Relaxed structures: InAg3O2

In InAg3O2, one In atom in 4 was replaced by Mg, Ni or Hg. All runs used one cell of 24 atoms, in which the atoms and the lattice relaxed.

Mg substituting for In in InAg3O2 (R-3m), 1 in 4, relaxed in PBE:
{"group": "R-3m", "cell": {"a": 13.199, "c": 9.351}, "sites": [["Ag", "18g", 0, 0.2524, 0.5], ["Ag", "18h", 0.0864, 0.1728, 0.2102], ["In", "9d", 0, 0.5, 0.5], ["Mg", "3b", 0, 0, 0.5], ["O", "6c", 0, 0, 0.2978], ["O", "18h", 0.008, 0.504, 0.7492]]}

Ni substituting for In in InAg3O2 (R-3m), 1 in 4, spin-polarized, relaxed in PBE:
{"group": "R-3m", "cell": {"a": 13.045, "c": 9.297}, "sites": [["Ag", "18g", 0, 0.2494, 0.5], ["Ag", "18h", 0.0856, 0.1712, 0.2137], ["In", "9d", 0, 0.5, 0.5], ["Ni", "3b", 0, 0, 0.5], ["O", "6c", 0, 0, 0.3076], ["O", "18h", 0.0117, 0.5058, 0.7475]]}

Hg substituting for In in InAg3O2 (R-3m), 1 in 4, relaxed in PBE:
{"group": "R-3m", "cell": {"a": 12.75, "c": 10.247}, "sites": [["Ag", "18g", 0, 0.2463, 0.5], ["Ag", "18h", 0.0839, 0.1678, 0.1394], ["Hg", "3b", 0, 0, 0.5], ["In", "9d", 0, 0.5, 0.5], ["O", "6c", 0, 0, 0.2291], ["O", "18h", 0.0086, 0.5043, 0.2755]]}
